Computed properties of PtZnAu2 (I4/mmm)

PtZnAu2 was derived from NiAu3 (P4/mmm) by replacing Ni by Pt, then replacing 33.3% of the Au by Zn in an ordered pattern.

The geometry is from r2SCAN (500 eV cutoff) under symmetry constraints. Values from PBEsol and the machine-learned potential PET-OMAD-S follow a separate relaxation.

Computing times, on virtual CPUs of a shared Intel Xeon server
Method | k-points | One run
r2SCAN | 10×10×10 | 4.7 min on 1 CPU
PBEsol | 10×10×10 | 4.4 min on 1 CPU
r2SCAN+rVV10+SOC | 10×10×10 | 2.9 min on 4 CPUs
PET-OMAD-S | n/a | under 1 s on 1 CPU
One run is the wall time to compute the 8-atom cell from scratch, at fixed geometry with those k-points, plus any analysis of its bands, orbitals and charges, which differs between methods.

A machine-learned potential finds that this structure, once disturbed, distorts and gains at least 19 meV per atom. The density of states is a broadened average over interpolated bands, and can be 20% or more from the value at the Fermi level itself.

Property | r2SCAN | PBEsol | PET-OMAD-S
Formation energy (eV/atom) | −0.233 | −0.216 | −0.223
Volume per atom (Å³) | 16.13 | 15.72 | 15.64
Bulk modulus (GPa) | n/a | 173 | 161
Density of states within 0.4 eV of E_F (states/eV per atom) | 0.30 | 0.33 | n/a
Shear modulus (GPa) | n/a | 44 | 39

It has no band gap in r2SCAN.

At 0 K, r2SCAN finds no imaginary vibration at the zone centre, though PET-OMAD-S finds a vibration that is very soft or unstable.

The crystal is tetragonal (I4/mmm). Its primitive cell in JSON:
{"lattice_angstrom": [[2.8396, -2.8396, 0.0], [2.8396, 2.8396, 0.0], [-2.8396, 0.0, 8.0013]], "species": ["Pt", "Pt", "Au", "Au", "Au", "Au", "Zn", "Zn"], "fractional": [[0.0, 0.0, 0.0], [0.5, 0.5, 0.0], [0.25, 0.25, 0.5], [0.75, 0.75, 0.5], [0.6249, 0.1249, 0.2497], [0.8751, 0.3751, 0.7503], [0.1082, 0.6082, 0.2164], [0.3918, 0.8918, 0.7836]]}